Relaxed structures: IrAl5Cu

The amount of Au in IrAl5Cu was varied, by putting it in place of one Al atom (site 6 of 6) in cells of 42 and 14 atoms. In each cell the atoms and the lattice relaxed.

Au substituting for Al (site 6 of 6) in IrAl5Cu (P-6m2), 3.33% Au, relaxed in PBE (GPAW):
{"group": "P-62m", "cell": {"a": 4.968, "c": 30.101}, "sites": [["Al", "2d", "1/3", "2/3", 0.5], ["Al", "2e", 0, 0, 0.078], ["Al", "2e", 0, 0, 0.2113], ["Al", "2e", 0, 0, 0.3644], ["Al", "3f", 0, 0.3327, 0], ["Al", "4h", "1/3", "2/3", 0.0775], ["Al", "4h", "1/3", "2/3", 0.2119], ["Al", "4h", "1/3", "2/3", 0.363], ["Al", "6i", 0, 0.3325, 0.2876], ["Au", "1b", 0, 0, 0.5], ["Cu", "6i", 0, 0.3351, 0.1449], ["Ir", "6i", 0, 0.3448, 0.4281]]}

Au substituting for Al (site 6 of 6) in IrAl5Cu (P-6m2), 10% Au, relaxed in PBE (GPAW) (doubtful):
14
Lattice="0 2.4859 1.4353 0 -2.4859 1.4353 30.3939 0 0" pbc="T T T"
Al 2.327 -0.829 1.435
Al 6.339 -0.829 1.435
Al 10.893 -0.829 1.435
Au 15.197 -0.829 1.435
Al 19.501 -0.829 1.435
Al 24.055 -0.829 1.435
Al 28.067 -0.829 1.435
Al 0 0.829 1.435
Cu 4.34 0.829 1.435
Al 8.627 0.829 1.435
Ir 12.771 0.829 1.435
Ir 17.623 0.829 1.435
Al 21.767 0.829 1.435
Cu 26.054 0.829 1.435
